Relaxed structures: Ta

Hydrostatic pressure was applied to Ta. The atoms and the lattice relaxed at each pressure.

Ta (Im-3m), relaxed in PBE (VASP):
{"group": "Im-3m", "cell": {"a": 3.319}, "sites": [["Ta", "2a", 0, 0, 0]]}

Ta (Im-3m), at 5 GPa, relaxed in PBE (VASP):
{"group": "Im-3m", "cell": {"a": 3.292}, "sites": [["Ta", "2a", 0, 0, 0]]}

Ta (Im-3m), at 5 GPa, relaxed in r2SCAN (VASP):
{"group": "Im-3m", "cell": {"a": 3.281}, "sites": [["Ta", "2a", 0, 0, 0]]}

Ta (Im-3m), at 10 GPa, relaxed in PBE (VASP):
{"group": "Im-3m", "cell": {"a": 3.267}, "sites": [["Ta", "2a", 0, 0, 0]]}

Ta (Im-3m), at 10 GPa, relaxed in r2SCAN (VASP):
{"group": "Im-3m", "cell": {"a": 3.258}, "sites": [["Ta", "2a", 0, 0, 0]]}

Ta (Im-3m), at 20 GPa, relaxed in PBE (VASP):
{"group": "Im-3m", "cell": {"a": 3.224}, "sites": [["Ta", "2a", 0, 0, 0]]}

Ta (Im-3m), at 20 GPa, relaxed in r2SCAN (VASP):
{"group": "Im-3m", "cell": {"a": 3.216}, "sites": [["Ta", "2a", 0, 0, 0]]}
